Magnetic moments of CsCdFeF6 (Imma)

The starting structure is that of CsMgFeF6 (Imma), with Mg replaced by Cd.

Method
VASP relaxed the atoms and the lattice in PBE+U, with PBE PAW potentials (F, Fe_pv, Cd, Cs_sv), a 520 eV cutoff, Gaussian smearing of 0.05 eV, U = 5.3 eV on Fe d and 4×4×4 k-points along the computed cell's own vectors. r2SCAN was run once at that geometry, with no U, from the same starting spins. The spins are collinear and spin–orbit coupling is left out, so no moment has an orbital part. An atom's moment is the part within a sphere round it, so the atoms' moments needn't add up to the cell's. In a test, such moments on V to Ni lay typically 0.2 to 0.4 μB from measured ordered moments. In a test, a search of spin orders like the one below ended with antiparallel spins for three in four known antiferromagnets, and with parallel ones for seven in eight ferromagnets.

Computing times, on virtual CPUs of a shared Intel Xeon server
Method | k-points | Work | Runs | Total CPU time
PBE+U (VASP) | 4×4×4 | 1 cell of 18 atoms, relaxed | 5 | 3.1 h
r2SCAN (VASP) | 4×4×4 | 1 cell of 18 atoms, fixed geometry | 1 | 2 h
A total includes any relaxation, mostly from another method's geometry, and further runs for band edges, spin states, other properties or references, whose cells and meshes can differ.

The PBE+U formation energy is against the pure elements, each relaxed by the same method but with no U on Fe. It includes the fitted corrections of Wang et al. (2021) that the Materials Project uses: −0.462 eV for each F and −2.256 eV for each Fe. In a test on known compounds, such values lay typically 0.05 eV per atom from measured enthalpies, and over 0.18 in one case of ten. It doesn't show whether the crystal is stable against other compounds.

Structure
The crystal is orthorhombic (Imma). Its 18-atom cell in POSCAR format:
CsCdFeF6
1.0
-3.9078 3.8805 5.4171
3.9078 -3.8805 5.4171
3.9078 3.8805 -5.4171
F Fe Cd Cs
12 2 2 2
Direct
0.7781 0.0281 0.75
0.4034 0.6534 0.75
0.8524 0.698 0.8017
0.3962 0.0506 0.6983
0.8524 0.0506 0.1544
0.3962 0.698 0.3456
0.2219 0.9719 0.25
0.5966 0.3466 0.25
0.1476 0.302 0.1983
0.6038 0.9494 0.3017
0.1476 0.9494 0.8456
0.6038 0.302 0.6544
0.5 0 0.5
0 0 0
0.5 0 0
0.5 0.5 0.5
0.8852 0.6352 0.25
0.1148 0.3648 0.75

Spin moments in μB, in the same order of atoms:
PBE+U: 0.00 0.00 −0.08 0.08 −0.08 0.08 0.00 0.00 −0.08 0.08 −0.08 0.08 4.42 −4.42 0.00 0.00 0.00 0.00
r2SCAN: 0.00 0.00 −0.10 0.10 −0.10 0.10 0.00 0.00 −0.10 0.10 −0.10 0.10 4.27 −4.27 0.00 0.00 0.00 0.00

Results
Net spin moment of the 18-atom cell: PBE+U gives 0.00 μB, r2SCAN gives 0.00 μB
Formation energy: PBE+U gives −2.751 eV/atom
Volume: PBE+U gives 18.26 Å³ per atom

In PBE+U the state given has antiparallel spins that cancel, and a gap at the computed k-points. Its spins started with sizes of 5 μB on Fe. The crystal was first relaxed from a start with parallel spins, and one other pattern of signs was then tried at that geometry. That lay 40 meV per atom of Fe below the first state, so it was relaxed in its turn and is the one given. The first had parallel spins, with a net moment of 10.00 μB for this cell. An order that wasn't tried may lie lower. The relaxation kept the symmetry of the atoms and their starting spins. Any distortions of under 0.02 Å were then averaged out.